Computed properties of Ta2ZrC2Si (I4mm)

Ta2ZrC2Si was derived from Ta2NbC2Si (I4mm; itself made from TaC by substitution) by replacing Nb by Zr.

How was it computed?
The geometry is from r2SCAN (500 eV cutoff) under symmetry constraints. Values from the hybrid HISS, PBEsol and the machine-learned potential PET-MAD-S 1.6 follow a separate relaxation.

Computing times, on virtual CPUs of a shared AMD EPYC server
Method | k-points | One run
r2SCAN | 13×13×13 | 1.9 min on 1 CPU
PBEsol | 13×13×13 | 78 s on 1 CPU
r2SCAN+SOC | 13×13×13 | 1.8 min on 2 CPUs
HISS | 11×11×11 | 82 s on 12 CPUs
PET-MAD-S 1.6 | n/a | under 1 s on 1 CPU
One run is the wall time to compute the 6-atom cell from scratch, at fixed geometry with those k-points, plus any analysis of its bands, orbitals and charges, which differs between methods.

The cell's proportions changed by 23% as it relaxed. A machine-learned potential finds that this structure, once disturbed, distorts and gains at least 134 meV per atom. The formation energy's elemental references include diamond-cubic C. HISS tends to make a metal's bands too wide and its moments too large, so a GGA is often nearer to measurement. HISS is a doubly range-separated hybrid on PBE, with exact exchange only at middle range. The density of states is a broadened average over interpolated bands, and can be 20% or more from the value at the Fermi level itself.

What does the calculation predict?
Method | Formation energy (eV/atom) | Volume per atom (Å³) | Density of states at E_F (states/eV per atom) | Highest phonon at Γ (cm⁻¹)
r2SCAN | −0.426 | 14.31 | 0.30 | 626
HISS | n/a | 13.98 | 0.23 | n/a
PBEsol | −0.372 | 13.94 | 0.32 | 643
PET-MAD-S 1.6 | −0.443 | 14.24 | n/a | 664

It has no band gap in r2SCAN. It has none in HISS either.

What is known of its stability?
At 0 K, r2SCAN finds no imaginary vibration at the zone centre, though PBEsol finds it unstable against strain.

Where are the atoms?
The crystal is tetragonal (I4mm). Its primitive cell in extended XYZ format, in Å:
6
Lattice="0 -3.3209 0 -3.3209 0 0 1.6605 -1.6605 -7.7873" pbc="T T T"
C 0 -3.321 -2.728
C -1.66 -1.66 -4.954
Si 0 -3.321 -7.615
Zr -1.66 -1.66 -2.667
Ta 0 -3.321 -0.583
Ta 0 -3.321 -4.815